Relaxed structures: InAl2As3

A uniaxial stress strained InAl2As3 along [010]. Positive strain is tensile. The atoms and the rest of the lattice relaxed, so that the only stress is the imposed one.

InAl2As3 (C222), -1.6% uniaxial strain along [010], relaxed in PBEsol (GPAW):
{"group": "C222", "cell": {"a": 5.844, "b": 17.138, "c": 5.842}, "sites": [["Al", "2a", 0, 0, 0], ["Al", "2c", 0, 0.5, 0.5], ["Al", "4h", 0, 0.1638, 0.5], ["As", "4k", 0.25, 0.25, 0.7252], ["As", "8l", 0.2401, 0.079, 0.2575], ["In", "4g", 0, 0.3339, 0]]}

InAl2As3 (C222), -0.8% uniaxial strain along [010], relaxed in PBEsol (GPAW):
{"group": "C222", "cell": {"a": 5.827, "b": 17.277, "c": 5.826}, "sites": [["Al", "2a", 0, 0, 0], ["Al", "2c", 0, 0.5, 0.5], ["Al", "4h", 0, 0.1638, 0.5], ["As", "4k", 0.25, 0.25, 0.7252], ["As", "8l", 0.24, 0.0791, 0.2576], ["In", "4g", 0, 0.3339, 0]]}

InAl2As3 (C222), +0.8% uniaxial strain along [010], relaxed in PBEsol (GPAW):
{"group": "C222", "cell": {"a": 5.796, "b": 17.556, "c": 5.793}, "sites": [["Al", "2a", 0, 0, 0], ["Al", "2c", 0, 0.5, 0.5], ["Al", "4h", 0, 0.1639, 0.5], ["As", "4k", 0.25, 0.25, 0.725], ["As", "8l", 0.2399, 0.0792, 0.2577], ["In", "4g", 0, 0.3339, 0]]}

InAl2As3 (C222), +1.6% uniaxial strain along [010], relaxed in PBEsol (GPAW):
{"group": "C222", "cell": {"a": 5.78, "b": 17.695, "c": 5.777}, "sites": [["Al", "2a", 0, 0, 0], ["Al", "2c", 0, 0.5, 0.5], ["Al", "4h", 0, 0.164, 0.5], ["As", "4k", 0.25, 0.25, 0.725], ["As", "8l", 0.2399, 0.0793, 0.2578], ["In", "4g", 0, 0.3339, 0]]}

InAl2As3 (C222), +1.6% uniaxial strain along [010], other dimensions held, relaxed in PBEsol (GPAW):
{"group": "C222", "cell": {"a": 5.811, "b": 17.695, "c": 5.809}, "sites": [["Al", "2a", 0, 0, 0], ["Al", "2c", 0, 0.5, 0.5], ["Al", "4h", 0, 0.164, 0.5], ["As", "4k", 0.25, 0.25, 0.7253], ["As", "8l", 0.2399, 0.0793, 0.2577], ["In", "4g", 0, 0.334, 0]]}
